Relaxed structures: Sr2Ca2Au

In Sr2Ca2Au, one Sr atom in 12 was replaced by K, Y or Ba. All runs used one cell of 30 atoms, in which the atoms and the lattice relaxed.

Sr2Ca2Au (C2/m), relaxed in PBEsol:
{"group": "C2/m", "cell": {"a": 8.202, "b": 13.472, "c": 8.041, "beta": 118.0}, "sites": [["Au", "4g", 0, 0.3879, 0], ["Ca", "4i", 0.2347, 0.5, 0.3692], ["Ca", "4i", 0.2462, 0.5, 0.8778], ["Sr", "8j", 0.0319, 0.2195, 0.76]]}

Sr2Ca2Au (C2/m), relaxed in HSE06:
{"group": "C2/m", "cell": {"a": 8.459, "b": 13.747, "c": 8.225, "beta": 117.67}, "sites": [["Au", "4g", 0, 0.3895, 0], ["Ca", "4i", 0.2351, 0.5, 0.3691], ["Ca", "4i", 0.2462, 0.5, 0.8796], ["Sr", "8j", 0.0292, 0.2206, 0.7598]]}

K substituting for Sr in Sr2Ca2Au (C2/m), 1 in 12, relaxed in r2SCAN (doubtful: the cells may differ in a second way, such as a distortion that only some of them made, so their differences needn't come from the stated change):
30
Lattice="-0.0847 -6.8188 -7.0508 -0.6717 7.038 -7.2339 12.3113 -0.4296 -6.9801" pbc="T T T"
Ca 7.872 -0.251 -18.698
Ca 11.3 -0.002 -16.735
Sr 8.584 2.985 -16.022
Sr 8.987 -3.163 -15.776
Ca 6.019 -0.184 -15.041
Au 3.266 -1.474 -14.383
Au 11.619 -1.747 -14.284
Au 3.731 1.517 -14.051
Ca 0.983 0.222 -13.377
Ca 9.4 -0.061 -13.254
Sr 6.41 2.922 -12.564
Sr 10.929 -4.193 -12.46
Sr 6.812 -3.255 -12.352
Sr 10.724 3.546 -12.408
Ca 4.093 -0.213 -11.604
Ca 7.505 0.003 -9.647
K 0.823 -3.758 -8.956
Sr 4.735 3.026 -8.915
Sr 0.626 3.995 -8.826
Sr 5.179 -3.139 -8.684
Ca 2.1 -0.121 -7.986
Ca 10.588 -0.487 -7.841
Au 7.849 -1.749 -7.204
Au 8.32 1.256 -6.875
Au -0.137 1.632 -6.931
Ca 5.542 -0.037 -6.244
Sr 2.555 2.968 -5.483
Sr 2.987 -3.203 -5.247
Ca 0.21 -0.195 -4.546
Ca 3.714 0.003 -2.579

K substituting for Sr in Sr2Ca2Au (C2/m), 1 in 12, relaxed in PBEsol (doubtful: the cells may differ in a second way, such as a distortion that only some of them made, so their differences needn't come from the stated change):
30
Lattice="-0.0985 -6.7099 -6.9668 -0.567 6.899 -7.1246 12.0987 -0.3381 -6.9522" pbc="T T T"
Ca 7.818 -0.188 -18.477
Ca 11.155 0.031 -16.58
Sr 8.546 2.947 -15.83
Sr 8.88 -3.057 -15.625
Ca 5.999 -0.145 -14.888
Au 3.311 -1.453 -14.184
Au 11.493 -1.665 -14.128
Au 3.715 1.503 -13.9
Ca 1.014 0.196 -13.194
Ca 9.264 -0.025 -13.111
Sr 6.356 2.89 -12.414
Sr 10.725 -4.058 -12.336
Sr 10.559 3.58 -12.324
Sr 6.678 -3.135 -12.248
Ca 4.072 -0.176 -11.453
Ca 7.391 0.017 -9.565
K 0.852 -3.722 -8.84
Sr 4.74 2.97 -8.801
Sr 0.7 3.928 -8.721
Sr 5.11 -3.053 -8.607
Ca 2.121 -0.097 -7.9
Ca 10.436 -0.382 -7.815
Au 7.772 -1.68 -7.114
Au 8.15 1.299 -6.851
Au -0.133 1.607 -6.874
Ca 5.445 -0.021 -6.173
Sr 2.542 2.921 -5.421
Sr 2.897 -3.108 -5.224
Ca 0.246 -0.169 -4.482
Ca 3.643 0.01 -2.572

K substituting for Sr in Sr2Ca2Au (C2/m), 1 in 12, relaxed in HSE06 (doubtful: the cells may differ in a second way, such as a distortion that only some of them made, so their differences needn't come from the stated change):
30
Lattice="-0.1081 -6.8569 -7.1635 -0.6169 7.0294 -7.306 12.4269 -0.3783 -7.1042" pbc="T T T"
Ca 7.99 -0.239 -18.949
Ca 11.434 -0.006 -17.001
Sr 8.732 2.991 -16.23
Sr 9.086 -3.161 -16.017
Ca 6.122 -0.177 -15.258
Au 3.359 -1.494 -14.563
Au 11.771 -1.717 -14.481
Au 3.783 1.489 -14.254
Ca 1.01 0.171 -13.557
Ca 9.493 -0.063 -13.453
Sr 11.013 -4.177 -12.655
Sr 6.505 2.923 -12.734
Sr 6.855 -3.253 -12.555
Sr 10.838 3.592 -12.608
Ca 4.155 -0.208 -11.749
Ca 7.584 -0.003 -9.803
K 0.849 -3.796 -9.079
Sr 4.834 3.027 -9.023
Sr 0.682 3.987 -8.936
Sr 5.231 -3.14 -8.82
Ca 2.157 -0.112 -8.092
Ca 10.71 -0.422 -7.977
Au 7.963 -1.721 -7.296
Au 8.375 1.282 -7.003
Au -0.148 1.61 -7.045
Ca 5.589 -0.045 -6.335
Sr 2.602 2.969 -5.56
Sr 2.983 -3.207 -5.349
Ca 0.231 -0.187 -4.593
Ca 3.742 0 -2.634

Y substituting for Sr in Sr2Ca2Au (C2/m), 1 in 12, relaxed in r2SCAN (doubtful: the cells may differ in a second way, such as a distortion that only some of them made, so their differences needn't come from the stated change):
30
Lattice="-0.7282 -6.9202 -7.1678 -0.0664 6.7894 -7.0722 12.1842 0.5411 -6.9193" pbc="T T T"
Ca 7.839 0.459 -18.615
Ca 11.359 0.091 -16.703
Sr 8.581 -2.806 -15.909
Sr 8.901 3.253 -15.733
Ca 5.829 0.326 -15.024
Au 2.992 1.628 -14.458
Au 11.56 1.893 -14.256
Au 3.57 -1.38 -13.975
Ca 0.841 -0.137 -13.418
Ca 9.29 0.2 -13.264
Sr 6.292 -2.707 -12.498
Sr 10.837 4.279 -12.405
Sr 10.641 -3.351 -12.284
Sr 6.755 3.345 -12.283
Ca 3.901 0.387 -11.563
Ca 7.417 0.089 -9.602
Sr 4.591 -2.891 -8.868
Sr 0.825 3.673 -8.884
Y 0.599 -3.939 -8.618
Sr 5.097 3.173 -8.627
Ca 2.127 0.146 -7.87
Ca 10.54 0.587 -7.844
Au 7.801 1.838 -7.172
Au -0.151 -1.656 -7.022
Au 8.246 -1.141 -6.807
Ca 5.525 0.14 -6.118
Sr 2.501 -2.848 -5.446
Sr 2.876 3.277 -5.084
Ca 0.145 0.233 -4.469
Ca 3.518 -0.007 -2.572

Y substituting for Sr in Sr2Ca2Au (C2/m), 1 in 12, relaxed in PBEsol (doubtful: the cells may differ in a second way, such as a distortion that only some of them made, so their differences needn't come from the stated change):
30
Lattice="-0.623 -6.8039 -7.0594 -0.0747 6.6802 -6.9681 11.9782 0.4433 -6.8867" pbc="T T T"
Ca 7.813 0.363 -18.383
Ca 11.227 0.028 -16.541
Sr 8.551 -2.798 -15.711
Sr 8.799 3.128 -15.57
Ca 5.814 0.264 -14.86
Au 3.042 1.581 -14.229
Au 11.424 1.782 -14.097
Au 3.547 -1.397 -13.821
Ca 0.873 -0.134 -13.213
Ca 9.154 0.138 -13.106
Sr 6.247 -2.705 -12.338
Sr 10.648 4.132 -12.283
Sr 10.502 -3.406 -12.189
Sr 6.647 3.214 -12.162
Ca 3.893 0.333 -11.409
Ca 7.299 0.059 -9.511
Sr 4.593 -2.845 -8.734
Sr 0.861 3.633 -8.734
Y 0.675 -3.897 -8.498
Sr 5.04 3.08 -8.54
Ca 2.154 0.125 -7.773
Ca 10.385 0.485 -7.819
Au 7.717 1.764 -7.081
Au -0.134 -1.635 -6.943
Au 8.085 -1.194 -6.788
Ca 5.434 0.117 -6.029
Sr 2.491 -2.811 -5.365
Sr 2.806 3.19 -5.026
Ca 0.175 0.214 -4.402
Ca 3.445 -0.015 -2.557

Y substituting for Sr in Sr2Ca2Au (C2/m), 1 in 12, relaxed in HSE06 (doubtful: the cells may differ in a second way, such as a distortion that only some of them made, so their differences needn't come from the stated change):
30
Lattice="-0.6783 -6.8983 -7.2439 -0.1088 6.824 -7.1966 12.2872 0.4798 -7.0304" pbc="T T T"
Ca 7.919 0.446 -18.872
Ca 11.462 0.082 -16.965
Sr 8.712 -2.81 -16.122
Sr 8.977 3.244 -15.979
Ca 5.904 0.317 -15.244
Au 3.032 1.659 -14.66
Au 11.684 1.855 -14.457
Au 3.587 -1.35 -14.192
Ca 0.845 -0.073 -13.596
Ca 9.357 0.202 -13.46
Sr 6.366 -2.708 -12.67
Sr 10.89 4.255 -12.614
Sr 10.741 -3.386 -12.473
Sr 6.779 3.345 -12.488
Ca 3.95 0.381 -11.717
Ca 7.488 0.09 -9.76
Sr 4.677 -2.897 -8.978
Sr 0.839 3.706 -9.008
Sr 5.138 3.169 -8.767
Y 0.665 -3.915 -8.709
Ca 2.166 0.132 -7.991
Ca 10.651 0.522 -7.97
Au 7.894 1.803 -7.265
Au -0.161 -1.629 -7.138
Au 8.299 -1.17 -6.93
Ca 5.557 0.144 -6.209
Sr 2.536 -2.846 -5.512
Sr 2.856 3.281 -5.175
Ca 0.15 0.233 -4.52
Ca 3.542 -0.001 -2.623

Ba substituting for Sr in Sr2Ca2Au (C2/m), 1 in 12, relaxed in r2SCAN (doubtful: the cells may differ in a second way, such as a distortion that only some of them made, so their differences needn't come from the stated change):
30
Lattice="-0.1007 -6.8109 -7.0927 -0.6755 6.9954 -7.2441 12.3243 -0.4339 -6.9893" pbc="T T T"
Ca 7.841 -0.309 -18.741
Ca 11.32 -0.064 -16.775
Sr 8.586 2.929 -16.045
Sr 8.967 -3.182 -15.821
Ca 6 -0.197 -15.065
Au 3.247 -1.477 -14.454
Au 11.672 -1.814 -14.334
Au 3.674 1.493 -14.109
Ca 0.949 0.191 -13.405
Ca 9.414 -0.121 -13.308
Sr 6.399 2.869 -12.605
Sr 10.908 -4.213 -12.471
Sr 6.799 -3.274 -12.38
Sr 10.731 3.478 -12.411
Ca 4.057 -0.241 -11.633
Ca 7.53 -0.013 -9.683
Ba 0.823 -3.745 -8.963
Sr 4.752 3.024 -8.95
Sr 0.618 3.983 -8.851
Sr 5.171 -3.124 -8.713
Ca 2.119 -0.09 -8.012
Ca 10.601 -0.491 -7.852
Au 7.853 -1.754 -7.222
Au -0.161 1.605 -6.982
Au 8.318 1.233 -6.872
Ca 5.554 -0.043 -6.268
Sr 2.575 2.942 -5.536
Sr 2.976 -3.187 -5.266
Ca 0.211 -0.185 -4.567
Ca 3.721 0.037 -2.597

Ba substituting for Sr in Sr2Ca2Au (C2/m), 1 in 12, relaxed in PBEsol (doubtful: the cells may differ in a second way, such as a distortion that only some of them made, so their differences needn't come from the stated change):
30
Lattice="-0.1219 -6.7043 -7.0157 -0.5533 6.8492 -7.134 12.0927 -0.3243 -6.9721" pbc="T T T"
Ca 7.794 -0.236 -18.542
Ca 11.17 -0.028 -16.637
Sr 8.563 2.9 -15.862
Sr 8.853 -3.067 -15.688
Ca 5.977 -0.148 -14.932
Au 3.3 -1.464 -14.254
Au 11.544 -1.717 -14.182
Au 3.642 1.485 -13.982
Ca 9.264 -0.077 -13.179
Ca 0.982 0.157 -13.238
Sr 6.342 2.845 -12.468
Sr 10.689 -4.068 -12.375
Sr 6.651 -3.144 -12.294
Sr 10.567 3.522 -12.327
Ca 4.034 -0.192 -11.5
Ca 7.403 0.007 -9.612
Ba 0.854 -3.71 -8.84
Sr 4.765 2.964 -8.833
Sr 0.713 3.902 -8.742
Sr 5.089 -3.03 -8.65
Ca 2.142 -0.073 -7.929
Ca 10.435 -0.369 -7.84
Au 7.764 -1.675 -7.142
Au 8.13 1.289 -6.868
Au -0.155 1.571 -6.924
Ca 5.448 -0.026 -6.195
Sr 2.557 2.893 -5.461
Sr 2.868 -3.085 -5.249
Ca 0.238 -0.153 -4.49
Ca 3.64 0.037 -2.593

Ba substituting for Sr in Sr2Ca2Au (C2/m), 1 in 12, relaxed in HSE06 (doubtful: the cells may differ in a second way, such as a distortion that only some of them made, so their differences needn't come from the stated change):
30
Lattice="-0.1347 -6.8589 -7.2164 -0.6008 6.981 -7.3136 12.4379 -0.3623 -7.1257" pbc="T T T"
Ca 7.969 -0.286 -19.009
Ca 11.456 -0.074 -17.055
Sr 8.757 2.932 -16.257
Sr 9.063 -3.179 -16.087
Ca 6.106 -0.182 -15.294
Au 3.346 -1.505 -14.645
Au 11.84 -1.777 -14.543
Au 3.715 1.466 -14.336
Ca 0.98 0.122 -13.593
Ca 9.51 -0.126 -13.519
Sr 6.509 2.876 -12.774
Sr 10.989 -4.184 -12.685
Sr 6.835 -3.265 -12.602
Sr 10.858 3.536 -12.618
Ca 4.126 -0.227 -11.793
Ca 7.604 -0.023 -9.849
Ba 0.853 -3.79 -9.082
Sr 4.868 3.024 -9.054
Sr 0.688 3.97 -8.969
Sr 5.223 -3.125 -8.862
Ca 2.177 -0.079 -8.125
Ca 10.719 -0.405 -7.999
Au 7.976 -1.724 -7.317
Au -0.177 1.579 -7.108
Au 8.365 1.275 -7.015
Ca 5.605 -0.053 -6.369
Sr 2.628 2.945 -5.613
Sr 2.964 -3.184 -5.378
Ca 0.235 -0.166 -4.618
Ca 3.752 0.026 -2.666
